Trigonal Hf3PtTe8 from first principles

Hf3PtTe8 was derived from Hf3PtSe8 (P-3m1; itself made from HfSe2 by substitution) by replacing Se by Te.

r2SCAN+D3(BJ): meta-GGA DFT (VASP), gave the structure
rev-vdW-DF2: plane-wave DFT (VASP), relaxed for itself
TM: meta-GGA DFT (VASP), at the r2SCAN+D3(BJ) geometry
LDA: plane-wave DFT (GPAW), at the r2SCAN+D3(BJ) geometry

Computing times, on virtual CPUs of a shared AMD EPYC server
Method | k-points | One run
r2SCAN+D3(BJ) (VASP) | 9×9×1 | not given
r2SCAN+D3(BJ) (GPAW) | 9×9×1 | 3 min on 6 CPUs
rev-vdW-DF2 (VASP) | 9×9×1 | not given
LDA (GPAW) | 9×9×1 | 2.7 min on 2 CPUs
r2SCAN (VASP) | 9×9×1 | not given
TM (VASP) | 9×9×1 | not given
HSE06+D3(BJ) (VASP) | 5×5×1 | not given
M06-SX (VASP) | 5×5×1 | not given
One run is the wall time to compute the 12-atom cell from scratch, at fixed geometry with those k-points, plus any analysis of its bands, orbitals and charges, which differs between methods.

TM is Tao and Mo's meta-GGA, which comes from an expansion of the density matrix. The density of states is a broadened average over interpolated bands, and can be 20% or more from the value at the Fermi level itself.

{"space_group": "P-3m1 (No. 164)", "abc_angstrom": [3.98, 3.98, 25.643], "angles": [90, 90, 120], "sites": [["Te", "2d", 0.6667, 0.3333, 0.1714], ["Te", "2d", 0.3333, 0.6667, 0.0539], ["Te", "2d", 0.6667, 0.3333, 0.4323], ["Te", "2d", 0.3333, 0.6667, 0.3067], ["Hf", "2c", 0, 0, 0.2394], ["Hf", "1b", 0, 0, 0.5], ["Pt", "1a", 0, 0, 0]]}

Method | Formation energy (eV/atom) | Volume per atom (Å³) | Density of states within 0.4 eV of E_F (states/eV per atom)
r2SCAN+D3(BJ) | −0.844 | 29.31 | 0.23
rev-vdW-DF2 | −0.701 | 28.89 | 0.30
TM | n/a | n/a | 0.28
LDA | n/a | n/a | 0.30

It has no band gap in r2SCAN+D3(BJ), and the states at the Fermi level are mainly Hf d and Te p.